Monoclinic SnPt3Te8 from first principles

This crystal was built from SnPt3Se8 (C2/m; itself made from PtSe2 by substitution) by replacing Se by Te.

How was it computed?
We optimised the atoms and lattice with plane-wave r2SCAN+D3(BJ) in VASP, keeping the symmetry. For comparison we relaxed it with rev-vdW-DF2 (VASP).

Computing times, on virtual CPUs of a shared Intel Xeon server
Method | k-points | One run
r2SCAN+D3(BJ) (VASP) | 5×5×5 | not given
r2SCAN+D3(BJ) (GPAW) | 5×5×5 | 6 min on 8 CPUs
rev-vdW-DF2 (VASP) | 5×5×5 | not given
r2SCAN+rVV10 (VASP) | 5×5×5 | not given
HSE06 (VASP) | 3×3×3 | not given
One run is the wall time to compute the 12-atom cell from scratch, at fixed geometry with those k-points, plus any analysis of its bands, orbitals and charges, which differs between methods.

The density of states is a broadened average over interpolated bands, and can be 20% or more from the value at the Fermi level itself.

Where are the atoms?
The crystal is monoclinic (C2/m). Its primitive cell in fractional coordinates:
a, b, c = 6.821, 6.821, 7.073 Å; α, β, γ = 89.71°, 89.71°, 73.6°
Te 0.8742 0.8742 0.1713
Te 0.9028 0.3662 0.3206
Te 0.3667 0.3667 0.1376
Te 0.3662 0.9028 0.3206
Te 0.6338 0.0972 0.6794
Te 0.6333 0.6333 0.8624
Te 0.0972 0.6338 0.6794
Te 0.1258 0.1258 0.8287
Sn 0.5 0.5 0.5
Pt 0.7545 0.2455 0
Pt 0.2455 0.7545 0
Pt 0 0 0.5

What does the calculation predict?
Property | r2SCAN+D3(BJ) | rev-vdW-DF2
Formation energy (eV/atom) | −0.366 | −0.315
Volume per atom (Å³) | 26.30 | 26.52
Density of states within 0.4 eV of E_F (states/eV per atom) | 0.34 | 0.40

It has no band gap in r2SCAN+D3(BJ), and the states at the Fermi level are mainly Te p and Pt d. Local-orbital optB88-vdW in the program CP2K disagrees on the volume per atom, giving 28.54 Å³.